Relaxed structures: TiTaW2

In TiTaW2, every Ti atom was replaced by Nb or Mo. Each began in the structure of TiTaW2, and the atoms and the lattice relaxed within its symmetry.

TiTaW2 (P4/mmm), relaxed in PBE (GPAW):
{"group": "P4/mmm", "cell": {"a": 4.547, "c": 3.212}, "sites": [["Ta", "1c", 0.5, 0.5, 0], ["Ti", "1a", 0, 0, 0], ["W", "2e", 0, 0.5, 0.5]]}

TiTaW2 (P4/mmm), relaxed in LAK (VASP):
{"group": "P4/mmm", "cell": {"a": 4.601, "c": 3.234}, "sites": [["Ta", "1c", 0.5, 0.5, 0], ["Ti", "1a", 0, 0, 0], ["W", "2e", 0, 0.5, 0.5]]}

NbTaW2 (P4/mmm), relaxed in PBE (GPAW):
{"group": "P4/mmm", "cell": {"a": 4.583, "c": 3.238}, "sites": [["Nb", "1a", 0, 0, 0], ["Ta", "1c", 0.5, 0.5, 0], ["W", "2e", 0, 0.5, 0.5]]}

MoTaW2 (P4/mmm), relaxed in PBE (GPAW):
{"group": "P4/mmm", "cell": {"a": 4.533, "c": 3.208}, "sites": [["Mo", "1a", 0, 0, 0], ["Ta", "1c", 0.5, 0.5, 0], ["W", "2e", 0, 0.5, 0.5]]}

MoTaW2 (P4/mmm), relaxed in LAK (VASP):
{"group": "P4/mmm", "cell": {"a": 4.575, "c": 3.234}, "sites": [["Mo", "1a", 0, 0, 0], ["Ta", "1c", 0.5, 0.5, 0], ["W", "2e", 0, 0.5, 0.5]]}

MoTaW2 (P4/mmm), held on the lattice of TiTaW2, relaxed in PBE (GPAW):
{"group": "P4/mmm", "cell": {"a": 4.547, "c": 3.213}, "sites": [["Mo", "1a", 0, 0, 0], ["Ta", "1c", 0.5, 0.5, 0], ["W", "2e", 0, 0.5, 0.5]]}
